Relaxed structures: Sc2InAlN4

Biaxial strain was applied to Sc2InAlN4 in the (010) plane. Positive strain is tensile. Indices refer to the conventional cell of the ordered crystal (P2/m). On the hexagonal axes of the simpler crystal in which Al and In aren't told apart, (010) is of the type {11-20}. The atoms and the rest of the lattice relaxed, so that the only stress is the imposed one.

Sc2InAlN4 (P2/m), -1% biaxial strain in the (010) plane, relaxed in PBE (VASP):
{"group": "P2/m", "cell": {"a": 5.349, "b": 3.205, "c": 5.465, "beta": 109.55}, "sites": [["Al", "1f", 0, 0.5, 0.5], ["In", "1a", 0, 0, 0], ["N", "2m", 0.2447, 0, 0.7359], ["N", "2n", 0.2476, 0.5, 0.2685], ["Sc", "1e", 0.5, 0.5, 0], ["Sc", "1g", 0.5, 0, 0.5]]}

Sc2InAlN4 (P2/m), -2% biaxial strain in the (010) plane, relaxed in PBE (VASP):
{"group": "P2/m", "cell": {"a": 5.295, "b": 3.224, "c": 5.409, "beta": 109.55}, "sites": [["Al", "1f", 0, 0.5, 0.5], ["In", "1a", 0, 0, 0], ["N", "2m", 0.2453, 0, 0.7365], ["N", "2n", 0.247, 0.5, 0.2692], ["Sc", "1e", 0.5, 0.5, 0], ["Sc", "1g", 0.5, 0, 0.5]]}

Sc2InAlN4 (P2/m), -3% biaxial strain in the (010) plane, relaxed in PBE (VASP):
{"group": "P2/m", "cell": {"a": 5.241, "b": 3.244, "c": 5.354, "beta": 109.55}, "sites": [["Al", "1f", 0, 0.5, 0.5], ["In", "1a", 0, 0, 0], ["N", "2m", 0.2458, 0, 0.7371], ["N", "2n", 0.2464, 0.5, 0.2699], ["Sc", "1e", 0.5, 0.5, 0], ["Sc", "1g", 0.5, 0, 0.5]]}

Sc2InAlN4 (P2/m), -3% biaxial strain in the (010) plane, other dimensions held, relaxed in PBE (VASP):
{"group": "P2/m", "cell": {"a": 5.241, "b": 3.188, "c": 5.354, "beta": 109.55}, "sites": [["Al", "1f", 0, 0.5, 0.5], ["In", "1a", 0, 0, 0], ["N", "2m", 0.2444, 0, 0.7357], ["N", "2n", 0.2472, 0.5, 0.2691], ["Sc", "1e", 0.5, 0.5, 0], ["Sc", "1g", 0.5, 0, 0.5]]}
